Relaxed structures: NbW2Pt2Al4

In NbW2Pt2Al4 at 4 GPa, every W atom was replaced by Mo or Ta. Each began in the structure of NbW2Pt2Al4, and the atoms and the lattice relaxed at 4 GPa within its symmetry.

NbW2Pt2Al4 (C222), at 4 GPa, relaxed in SG4 (VASP):
{"group": "C222", "cell": {"a": 4.73, "b": 8.387, "c": 6.834}, "sites": [["Al", "8l", 0.2447, 0.0843, 0.8412], ["Nb", "2c", 0, 0.5, 0.5], ["Pt", "4h", 0, 0.1571, 0.5], ["W", "4k", 0.25, 0.25, 0.1691]]}

NbW2Pt2Al4 (C222), at 4 GPa, relaxed in r2SCAN+SOC (our DFT code):
{"group": "C222", "cell": {"a": 4.735, "b": 8.422, "c": 6.866}, "sites": [["Al", "8l", 0.2445, 0.0844, 0.8426], ["Nb", "2c", 0, 0.5, 0.5], ["Pt", "4h", 0, 0.1569, 0.5], ["W", "4k", 0.25, 0.25, 0.1692]]}

NbW2Pt2Al4 (C222), at 4 GPa, relaxed in HSE03 (our DFT code):
{"group": "C222", "cell": {"a": 4.728, "b": 8.417, "c": 6.857}, "sites": [["Al", "8l", 0.2446, 0.0842, 0.843], ["Nb", "2c", 0, 0.5, 0.5], ["Pt", "4h", 0, 0.1562, 0.5], ["W", "4k", 0.25, 0.25, 0.1691]]}

NbMo2Pt2Al4 (C222), at 4 GPa, relaxed in r2SCAN (our DFT code):
{"group": "C222", "cell": {"a": 4.718, "b": 8.425, "c": 6.896}, "sites": [["Al", "8l", 0.2443, 0.0859, 0.8448], ["Mo", "4k", 0.25, 0.25, 0.1708], ["Nb", "2c", 0, 0.5, 0.5], ["Pt", "4h", 0, 0.1564, 0.5]]}

NbMo2Pt2Al4 (C222), at 4 GPa, relaxed in PBEsol (our DFT code):
{"group": "C222", "cell": {"a": 4.715, "b": 8.37, "c": 6.862}, "sites": [["Al", "8l", 0.2443, 0.0859, 0.843], ["Mo", "4k", 0.25, 0.25, 0.1704], ["Nb", "2c", 0, 0.5, 0.5], ["Pt", "4h", 0, 0.1574, 0.5]]}

NbMo2Pt2Al4 (C222), at 4 GPa, relaxed in SG4 (VASP):
{"group": "C222", "cell": {"a": 4.715, "b": 8.363, "c": 6.859}, "sites": [["Al", "8l", 0.2442, 0.0857, 0.8426], ["Mo", "4k", 0.25, 0.25, 0.1702], ["Nb", "2c", 0, 0.5, 0.5], ["Pt", "4h", 0, 0.1576, 0.5]]}

NbMo2Pt2Al4 (C222), at 4 GPa, relaxed in HSE03 (our DFT code):
{"group": "C222", "cell": {"a": 4.709, "b": 8.407, "c": 6.879}, "sites": [["Al", "8l", 0.2442, 0.0859, 0.8451], ["Mo", "4k", 0.25, 0.25, 0.1708], ["Nb", "2c", 0, 0.5, 0.5], ["Pt", "4h", 0, 0.156, 0.5]]}

NbMo2Pt2Al4 (C222), at 4 GPa, relaxed in HSE06 (our DFT code):
{"group": "C222", "cell": {"a": 4.704, "b": 8.401, "c": 6.876}, "sites": [["Al", "8l", 0.2439, 0.0858, 0.8454], ["Mo", "4k", 0.25, 0.25, 0.1711], ["Nb", "2c", 0, 0.5, 0.5], ["Pt", "4h", 0, 0.1558, 0.5]]}

NbTa2Pt2Al4 (C222), at 4 GPa, relaxed in r2SCAN (our DFT code):
{"group": "C222", "cell": {"a": 4.821, "b": 8.673, "c": 6.858}, "sites": [["Al", "8l", 0.2484, 0.0841, 0.8402], ["Nb", "2c", 0, 0.5, 0.5], ["Pt", "4h", 0, 0.1538, 0.5], ["Ta", "4k", 0.25, 0.25, 0.1737]]}

NbTa2Pt2Al4 (C222), at 4 GPa, relaxed in PBEsol (our DFT code):
{"group": "C222", "cell": {"a": 4.82, "b": 8.6, "c": 6.838}, "sites": [["Al", "8l", 0.2483, 0.0845, 0.8386], ["Nb", "2c", 0, 0.5, 0.5], ["Pt", "4h", 0, 0.1548, 0.5], ["Ta", "4k", 0.25, 0.25, 0.1739]]}

NbTa2Pt2Al4 (C222), at 4 GPa, relaxed in SG4 (VASP):
{"group": "C222", "cell": {"a": 4.818, "b": 8.595, "c": 6.841}, "sites": [["Al", "8l", 0.248, 0.0843, 0.8382], ["Nb", "2c", 0, 0.5, 0.5], ["Pt", "4h", 0, 0.1549, 0.5], ["Ta", "4k", 0.25, 0.25, 0.1737]]}

NbTa2Pt2Al4 (C222), at 4 GPa, relaxed in r2SCAN+SOC (our DFT code):
{"group": "C222", "cell": {"a": 4.818, "b": 8.662, "c": 6.857}, "sites": [["Al", "8l", 0.2483, 0.0841, 0.8399], ["Nb", "2c", 0, 0.5, 0.5], ["Pt", "4h", 0, 0.1542, 0.5], ["Ta", "4k", 0.25, 0.25, 0.1732]]}

NbTa2Pt2Al4 (C222), at 4 GPa, relaxed in HSE03 (our DFT code):
{"group": "C222", "cell": {"a": 4.832, "b": 8.68, "c": 6.825}, "sites": [["Al", "8l", 0.2494, 0.4152, 0.8391], ["Nb", "2c", 0, 0.5, 0.5], ["Pt", "4h", 0, 0.1536, 0.5], ["Ta", "4k", 0.25, 0.25, 0.1715]]}

NbTa2Pt2Al4 (C222), at 4 GPa, relaxed in HSE06 (our DFT code):
{"group": "C222", "cell": {"a": 4.83, "b": 8.682, "c": 6.812}, "sites": [["Al", "8l", 0.2486, 0.4149, 0.8391], ["Nb", "2c", 0, 0.5, 0.5], ["Pt", "4h", 0, 0.1533, 0.5], ["Ta", "4k", 0.25, 0.25, 0.1708]]}
